Relaxed structures: WMo2S6

In WMo2S6, every S atom was replaced by O, Se or Te. Each began in the structure of WMo2S6, and the atoms and the lattice relaxed within its symmetry.

WMo2S6 (P3m1), relaxed in rev-vdW-DF2 (VASP):
{"group": "P3m1", "cell": {"a": 3.171, "c": 18.449}, "sites": [["Mo", "1b", "1/3", "2/3", 0.6665], ["Mo", "1c", "2/3", "1/3", 0.3341], ["S", "1a", 0, 0, 0.5815], ["S", "1a", 0, 0, 0.7514], ["S", "1b", "1/3", "2/3", 0.2492], ["S", "1b", "1/3", "2/3", 0.419], ["S", "1c", "2/3", "1/3", 0.0856], ["S", "1c", "2/3", "1/3", 0.9146], ["W", "1a", 0, 0, 0.0001]]}

WMo2Se6 (P3m1), relaxed in rev-vdW-DF2 (VASP):
{"group": "P3m1", "cell": {"a": 3.307, "c": 19.54}, "sites": [["Mo", "1b", "1/3", "2/3", 0.6663], ["Mo", "1c", "2/3", "1/3", 0.3342], ["Se", "1a", 0, 0, 0.5806], ["Se", "1a", 0, 0, 0.752], ["Se", "1b", "1/3", "2/3", 0.2485], ["Se", "1b", "1/3", "2/3", 0.4199], ["Se", "1c", "2/3", "1/3", 0.0864], ["Se", "1c", "2/3", "1/3", 0.9139], ["W", "1a", 0, 0, 0.0002]]}

WMo2Te6 (P3m1), relaxed in rev-vdW-DF2 (VASP):
{"group": "P3m1", "cell": {"a": 3.541, "c": 21.204}, "sites": [["Mo", "1b", "1/3", "2/3", 0.6667], ["Mo", "1c", "2/3", "1/3", 0.3341], ["Te", "1a", 0, 0, 0.5811], ["Te", "1a", 0, 0, 0.7521], ["Te", "1b", "1/3", "2/3", 0.2485], ["Te", "1b", "1/3", "2/3", 0.4195], ["Te", "1c", "2/3", "1/3", 0.0859], ["Te", "1c", "2/3", "1/3", 0.9142], ["W", "1a", 0, 0, 0.0001]]}

WMo2Se6 (P3m1), held on the lattice of WMo2S6, relaxed in rev-vdW-DF2 (VASP):
{"group": "P3m1", "cell": {"a": 3.171, "c": 18.451}, "sites": [["Mo", "1b", "1/3", "2/3", 0.6666], ["Mo", "1c", "2/3", "1/3", 0.3342], ["Se", "1a", 0, 0, 0.5741], ["Se", "1a", 0, 0, 0.7588], ["Se", "1b", "1/3", "2/3", 0.2417], ["Se", "1b", "1/3", "2/3", 0.4264], ["Se", "1c", "2/3", "1/3", 0.0932], ["Se", "1c", "2/3", "1/3", 0.9069], ["W", "1a", 0, 0, 0.0002]]}
